Relaxed structures: BaMgAg

One point defect at a time was put into BaMgAg: Mg vacancy; Ag vacancy. The perfect cell has 24 atoms. Its lattice was held, and the atoms relaxed.

BaMgAg (P4/nmm), relaxed in PBEsol:
{"group": "P4/nmm", "origin": 2, "cell": {"a": 4.687, "c": 8.257}, "sites": [["Ag", "2c", 0.25, 0.25, 0.7998], ["Ba", "2c", 0.25, 0.25, 0.3387], ["Mg", "2a", 0.25, 0.75, 0]]}

A neutral Mg vacancy in BaMgAg (P4/nmm), 24-atom cell, relaxed in r2SCAN:
{"group": "I-4m2", "cell": {"a": 9.431, "c": 17.26}, "sites": [["Ag", "8i", 0, 0.2495, 0.5984], ["Ag", "8i", 0, 0.261, 0.0979], ["Ba", "8i", 0, 0.2426, 0.8375], ["Ba", "8i", 0, 0.2504, 0.3331], ["Mg", "2b", 0, 0, 0.5], ["Mg", "4f", 0, 0.5, 0.5036], ["Mg", "8g", 0.2467, 0.2467, 0.5]]}

A neutral Mg vacancy in BaMgAg (P4/nmm), 24-atom cell, relaxed in PBEsol:
{"group": "I-4m2", "cell": {"a": 9.374, "c": 16.515}, "sites": [["Ag", "8i", 0, 0.2491, 0.6018], ["Ag", "8i", 0, 0.2594, 0.1004], ["Ba", "8i", 0, 0.2422, 0.8346], ["Ba", "8i", 0, 0.2509, 0.331], ["Mg", "2b", 0, 0, 0.5], ["Mg", "4f", 0, 0.5, 0.5039], ["Mg", "8g", 0.2479, 0.2479, 0.5]]}

A neutral Ag vacancy in BaMgAg (P4/nmm), 24-atom cell, relaxed in r2SCAN:
{"group": "I4mm", "cell": {"a": 9.431, "c": 17.26}, "sites": [["Ag", "2a", 0, 0, 0.9017], ["Ag", "4b", 0, 0.5, 0.4041], ["Ag", "8c", 0.2495, 0.2495, 0.5969], ["Ba", "2a", 0, 0, 0.1614], ["Ba", "2a", 0, 0, 0.6675], ["Ba", "4b", 0, 0.5, 0.1673], ["Ba", "8c", 0.2476, 0.2476, 0.8338], ["Mg", "8d", 0, 0.2498, 0.5016], ["Mg", "8d", 0, 0.25, 0.9993]]}

A neutral Ag vacancy in BaMgAg (P4/nmm), 24-atom cell, relaxed in PBEsol:
{"group": "I4mm", "cell": {"a": 9.374, "c": 16.515}, "sites": [["Ag", "2a", 0, 0, 0.8997], ["Ag", "4b", 0, 0.5, 0.4], ["Ag", "8c", 0.2495, 0.2495, 0.6002], ["Ba", "2a", 0, 0, 0.1646], ["Ba", "2a", 0, 0, 0.669], ["Ba", "4b", 0, 0.5, 0.1701], ["Ba", "8c", 0.2468, 0.2468, 0.8307], ["Mg", "8d", 0, 0.2495, 0.501], ["Mg", "8d", 0, 0.2504, 0.9997]]}
